Relaxed structures: Ge3Si

In Ge3Si, every Si atom was replaced by C or Sn. Each began in the structure of Ge3Si, and the atoms and the lattice relaxed within its symmetry.

Ge3Si (P63mc), relaxed in PBEsol (GPAW):
{"group": "P6_3mc", "cell": {"a": 3.964, "c": 13.024}, "sites": [["Ge", "2a", 0, 0, 0.0931], ["Ge", "2a", 0, 0, 0.4046], ["Ge", "2b", "1/3", "2/3", 0.1582], ["Si", "2b", "1/3", "2/3", 0.3442]]}

Ge3C (P63mc), relaxed in PBEsol (GPAW):
{"group": "P6_3mc", "cell": {"a": 3.593, "c": 12.239}, "sites": [["C", "2b", "1/3", "2/3", 0.343], ["Ge", "2a", 0, 0, 0.0892], ["Ge", "2a", 0, 0, 0.3891], ["Ge", "2b", "1/3", "2/3", 0.1786]]}

Ge3C (P63mc), relaxed in PBE (VASP):
{"group": "P6_3mc", "cell": {"a": 3.658, "c": 12.384}, "sites": [["C", "2b", "1/3", "2/3", 0.3426], ["Ge", "2a", 0, 0, 0.0901], ["Ge", "2a", 0, 0, 0.3892], ["Ge", "2b", "1/3", "2/3", 0.1781]]}
